Relaxed structures: PbS

In PbS, a fraction x of the Pb atoms was replaced by Sr. Every composition used one cell of 8 atoms with 4 of these sites, and the atoms and the lattice relaxed.

SrPb3S4 (Pm-3m), relaxed in LDA (Quantum ESPRESSO):
{"group": "Pm-3m", "cell": {"a": 5.854}, "sites": [["Pb", "3c", 0, 0.5, 0.5], ["S", "1b", 0.5, 0.5, 0.5], ["S", "3d", 0, 0, 0.5], ["Sr", "1a", 0, 0, 0]]}

SrPb3S4 (Pm-3m), relaxed in r2SCAN (VASP):
{"group": "Pm-3m", "cell": {"a": 5.99}, "sites": [["Pb", "3c", 0, 0.5, 0.5], ["S", "1b", 0.5, 0.5, 0.5], ["S", "3d", 0, 0, 0.5], ["Sr", "1a", 0, 0, 0]]}

SrPbS2 (P4/mmm), relaxed in r2SCAN (VASP):
{"group": "P4/mmm", "cell": {"a": 4.25, "c": 6.002}, "sites": [["Pb", "1d", 0.5, 0.5, 0.5], ["S", "1b", 0, 0, 0.5], ["S", "1c", 0.5, 0.5, 0], ["Sr", "1a", 0, 0, 0]]}

Sr3PbS4 (Pm-3m), relaxed in r2SCAN (VASP):
{"group": "Pm-3m", "cell": {"a": 6.027}, "sites": [["Pb", "1b", 0.5, 0.5, 0.5], ["S", "1a", 0, 0, 0], ["S", "3c", 0, 0.5, 0.5], ["Sr", "3d", 0, 0, 0.5]]}

Sr3PbS4 (Pm-3m), relaxed in LDA (SIESTA):
{"group": "Pm-3m", "cell": {"a": 5.912}, "sites": [["Pb", "1b", 0.5, 0.5, 0.5], ["S", "1a", 0, 0, 0], ["S", "3c", 0, 0.5, 0.5], ["Sr", "3d", 0, 0, 0.5]]}
